Relaxed structures: NbSe2

In NbSe2, every Se atom was replaced by O or Te. Each began in the structure of NbSe2, and the atoms and the lattice relaxed within its symmetry.

NbSe2 (R3m), relaxed in vdW-DF-cx (VASP):
{"group": "R3m", "cell": {"a": 3.437, "c": 18.874}, "sites": [["Nb", "3a", 0, 0, 0.999], ["Se", "3a", 0, 0, 0.2432], ["Se", "3a", 0, 0, 0.4221]]}

NbSe2 (R3m), relaxed in optPBE-vdW (VASP):
{"group": "R3m", "cell": {"a": 3.493, "c": 19.732}, "sites": [["Nb", "3a", 0, 0, 0.0009], ["Se", "3a", 0, 0, 0.5819], ["Se", "3a", 0, 0, 0.7529]]}

NbSe2 (R3m), relaxed in r2SCAN+rVV10 (VASP):
{"group": "R3m", "cell": {"a": 3.465, "c": 19.254}, "sites": [["Nb", "3a", 0, 0, 0.9991], ["Se", "3a", 0, 0, 0.2462], ["Se", "3a", 0, 0, 0.419]]}

NbSe2 (R3m), relaxed in optB88-vdW (CP2K):
{"group": "R3m", "cell": {"a": 3.501, "c": 19.531}, "sites": [["Nb", "3a", 0, 0, 0.0009], ["Se", "3a", 0, 0, 0.5808], ["Se", "3a", 0, 0, 0.754]]}

NbO2 (R3m), relaxed in r2SCAN+D3(BJ) (our DFT code):
{"group": "R3m", "cell": {"a": 2.959, "c": 14.559}, "sites": [["Nb", "3a", 0, 0, 0.0008], ["O", "3a", 0, 0, 0.5873], ["O", "3a", 0, 0, 0.7476]]}

NbO2 (R3m), relaxed in rVV10 (our DFT code):
{"group": "R3m", "cell": {"a": 3.001, "c": 14.531}, "sites": [["Nb", "3a", 0, 0, 0.0008], ["O", "3a", 0, 0, 0.5861], ["O", "3a", 0, 0, 0.7489]]}

NbO2 (R3m), relaxed in vdW-DF-cx (VASP):
{"group": "R3m", "cell": {"a": 2.979, "c": 14.828}, "sites": [["Nb", "3a", 0, 0, 0.0008], ["O", "3a", 0, 0, 0.5875], ["O", "3a", 0, 0, 0.7474]]}

NbO2 (R3m), relaxed in optPBE-vdW (VASP):
{"group": "R3m", "cell": {"a": 2.986, "c": 14.905}, "sites": [["Nb", "3a", 0, 0, 0.9992], ["O", "3a", 0, 0, 0.2534], ["O", "3a", 0, 0, 0.4117]]}

NbO2 (R3m), relaxed in HSE06+D3(BJ) (our DFT code):
{"group": "R3m", "cell": {"a": 2.938, "c": 14.19}, "sites": [["Nb", "3a", 0, 0, 0.0008], ["O", "3a", 0, 0, 0.5862], ["O", "3a", 0, 0, 0.7488]]}

NbTe2 (R3m), relaxed in r2SCAN+D3(BJ) (our DFT code):
{"group": "R3m", "cell": {"a": 3.684, "c": 20.585}, "sites": [["Nb", "3a", 0, 0, 0.9991], ["Te", "3a", 0, 0, 0.2444], ["Te", "3a", 0, 0, 0.4208]]}

NbTe2 (R3m), relaxed in vdW-DF-cx (VASP):
{"group": "R3m", "cell": {"a": 3.644, "c": 20.271}, "sites": [["Nb", "3a", 0, 0, 0.0009], ["Te", "3a", 0, 0, 0.5765], ["Te", "3a", 0, 0, 0.7583]]}

NbTe2 (R3m), relaxed in optPBE-vdW (VASP):
{"group": "R3m", "cell": {"a": 3.722, "c": 21.123}, "sites": [["Nb", "3a", 0, 0, 0.0009], ["Te", "3a", 0, 0, 0.5802], ["Te", "3a", 0, 0, 0.7545]]}

NbTe2 (R3m), relaxed in HSE06+D3(BJ) (our DFT code):
{"group": "R3m", "cell": {"a": 3.577, "c": 19.623}, "sites": [["Nb", "3a", 0, 0, 0.9991], ["Te", "3a", 0, 0, 0.2399], ["Te", "3a", 0, 0, 0.4254]]}

NbTe2 (R3m), relaxed in optB88-vdW (CP2K):
{"group": "R3m", "cell": {"a": 3.753, "c": 21.097}, "sites": [["Nb", "3a", 0, 0, 0.999], ["Te", "3a", 0, 0, 0.2453], ["Te", "3a", 0, 0, 0.4199]]}
